Computed properties of Mg2LuWO6 (C2/m)

Mg2LuWO6 was modelled from Ca2LuWO6 (C2/m) by replacing Ca by Mg.

The geometry is from PBEsol (VASP, 520 eV cutoff) under symmetry constraints. Values from the machine-learned potential PET-OMAD-S follow a separate relaxation.

Computing times, on virtual CPUs of a shared AMD EPYC server
Method | k-points | One run
PBEsol (VASP) | 7×7×7 | 2.4 min on 4 CPUs
OFR2 (VASP) | 7×7×7 | 2.8 min on 4 CPUs
r2SCAN (VASP) | 7×7×7 | 4.5 min on 8 CPUs
PET-OMAD-S | n/a | under 1 s on 1 CPU
One run is the wall time to compute the 10-atom cell from scratch, at fixed geometry with those k-points, plus any analysis of its bands, orbitals and charges, which differs between methods.

The density of states is a broadened average over interpolated bands, and can be 20% or more from the value at the Fermi level itself.

The crystal is monoclinic (C2/m). Its primitive cell in POSCAR format:
Mg2LuWO6
1.0
4.6629 -2.8499 0.1401
4.6629 2.8499 0.1401
-3.0053 0 4.2758
O Mg Lu W
6 2 1 1
Direct
0.2747 0.2747 0.1029
0.7253 0.7253 0.8971
0.8308 0.346 0.3545
0.1692 0.654 0.6455
0.654 0.1692 0.6455
0.346 0.8308 0.3545
0.2526 0.2526 0.6957
0.7474 0.7474 0.3043
0 0 0
0.5 0.5 0.5

At 0 K, PET-OMAD-S finds it unstable, with imaginary vibration at the zone centre (down to 49i cm⁻¹).

Property | Method and value
Formation energy (eV/atom) | PBEsol gives −2.623
Volume per atom (Å³) | PBEsol gives 11.60, PET-OMAD-S gives 11.90
Bulk modulus (GPa) | PET-OMAD-S gives 130
Density of states at E_F (states/eV per atom) | PBEsol gives 0.50

It has no band gap in PBEsol, and the states at the Fermi level are mainly W d. The hybrid HSE06 in the program VASP has no result, as it failed a test of convergence.